Computed properties of Sn3TeSe5 (P31m)

This crystal was built from Pt3TeSe5 (P31m; itself made from PtSe2 by substitution) by replacing Pt by Sn.

How was it computed?
VASP relaxed the cell in PBEsol, with PBE PAW potentials (Se, Sn_d, Te), a 450 eV cutoff, Gaussian smearing of 0.1 eV. That geometry also served for the hybrid HSE06 (VASP) and rSCAN (VASP). A copy was also relaxed with the machine-learned potential PET-MAD-S 1.6.

Computing times, on virtual CPUs of a shared server
Method | k-points | One run
PBEsol (VASP) | 6×6×7 | 4.2 min on 1 CPU
rSCAN (VASP) | 6×6×7 | 5 min on 2 CPUs
HSE06 (VASP) | 3×3×4 | 7.2 min on 12 CPUs
PET-MAD-S 1.6 | n/a | under 1 s on 1 CPU
One run is the wall time to compute the 9-atom cell from scratch, at fixed geometry with those k-points, plus any analysis of its bands, orbitals and charges, which differs between methods.

The HSE06 k-mesh misses a band edge, which was reached by a step of 0.33 eV along the PBEsol bands. Spin-orbit coupling is left out of the properties listed below, though the crystal holds Te.

Where are the atoms?
The crystal is trigonal, P31m (No. 157), with a = 6.705 Å, c = 6.199 Å. Its sites are Se 3c (0, 0.6669, 0.259), 2b (1/3, 2/3, 0.750); Te 1a (0, 0, 0.713); Sn 3c (0, 0.3393, 0.004). Sn has 5 Se at 2.71 to 2.75 and 1 Te at 2.90 Å.

What does the calculation predict?
Property | Method and value
Band gap (eV) | PBEsol gives 0.20, HSE06 gives 0.88, rSCAN gives 0.52
Formation energy (eV/atom) | PBEsol gives −0.298, PET-MAD-S 1.6 gives −0.356
Volume per atom (Å³) | PBEsol gives 26.82, PET-MAD-S 1.6 gives 29.11
Bulk modulus (GPa) | PET-MAD-S 1.6 gives 23

What is known of its stability?
At 0 K, PET-MAD-S 1.6 finds no imaginary vibration in a supercell of 72 atoms.